Relaxed structures: YAl3

In YAl3, one Al atom in 18 was replaced by Si or Ga. All runs used one cell of 24 atoms, in which the atoms and the lattice relaxed.

Si substituting for Al in YAl3 (P63/mmc), 1 in 18, relaxed in r2SCAN (VASP):
24
Lattice="-3.1366 -5.4477 4.545 6.2737 0 4.5454 -3.1366 5.4477 4.545" pbc="T T T"
Al 0.01 -1.591 3.426
Al -1.354 0.771 3.416
Al 1.364 0.769 3.425
Si -3.137 -4.003 5.681
Y -0.052 -3.616 5.694
Al 1.404 -0.781 5.709
Al 4.91 -0.803 5.694
Al -1.311 -0.735 5.697
Al 0.021 1.613 5.673
Y -3.137 1.821 5.681
Y 3.189 1.832 5.668
Al -1.773 4.645 5.669
Al 1.773 -4.679 7.938
Y -3.146 -1.849 7.86
Al -4.919 0.771 7.946
Al 1.37 0.816 7.944
Al 3.127 3.857 7.937
Y 3.146 -1.849 8.048
Al 0 -1.557 7.954
Al -1.37 0.816 7.964
Y 0 3.654 7.954
Al -1.403 -0.781 10.199
Al 1.312 -0.735 10.211
Al -0.02 1.613 10.235

Si substituting for Al in YAl3 (P63/mmc), 1 in 18, relaxed in PBEsol (VASP):
24
Lattice="-3.0976 -5.391 4.5551 6.1961 0 4.5557 -3.0976 5.391 4.5551" pbc="T T T"
Al 0.011 -1.601 3.432
Al -1.366 0.778 3.423
Al 1.376 0.776 3.433
Si -3.098 -3.939 5.694
Y -0.059 -3.571 5.707
Al 1.418 -0.788 5.723
Al 4.821 -0.811 5.708
Al -1.319 -0.739 5.709
Al 0.023 1.625 5.685
Y -3.098 1.803 5.694
Y 3.157 1.82 5.681
Al -1.722 4.58 5.68
Y -3.107 -1.836 7.871
Al 1.723 -4.615 7.955
Al 0.001 -1.568 7.972
Al -4.829 0.778 7.965
Al -1.383 0.822 7.982
Al 1.384 0.822 7.961
Y 0.001 3.612 7.972
Al 3.088 3.79 7.957
Y 3.108 -1.836 8.073
Al -1.417 -0.788 10.22
Al 1.32 -0.739 10.235
Al -0.022 1.625 10.259

Ga substituting for Al in YAl3 (P63/mmc), 1 in 18, relaxed in r2SCAN (VASP):
24
Lattice="-3.1458 -5.4639 4.5577 6.2924 0 4.5583 -3.1458 5.4639 4.5577" pbc="T T T"
Al 0.003 -1.584 3.426
Al -1.361 0.777 3.419
Al 1.363 0.774 3.425
Ga -3.146 -3.907 5.697
Y -0.015 -3.634 5.705
Al -1.338 -0.762 5.702
Al 1.382 -0.785 5.708
Al 4.927 -0.798 5.702
Al 0.01 1.588 5.689
Y -3.146 1.822 5.697
Y 3.162 1.83 5.69
Al -1.78 4.666 5.693
Y -3.147 -1.834 7.939
Al 1.783 -4.69 7.97
Y 3.148 -1.834 8.014
Al 0.001 -1.567 7.976
Al -4.931 0.777 7.975
Al -1.365 0.799 7.982
Al 1.366 0.799 7.971
Y 0.001 3.644 7.976
Al 3.144 3.879 7.969
Al -1.381 -0.785 10.245
Al 1.339 -0.762 10.251
Al -0.009 1.588 10.264
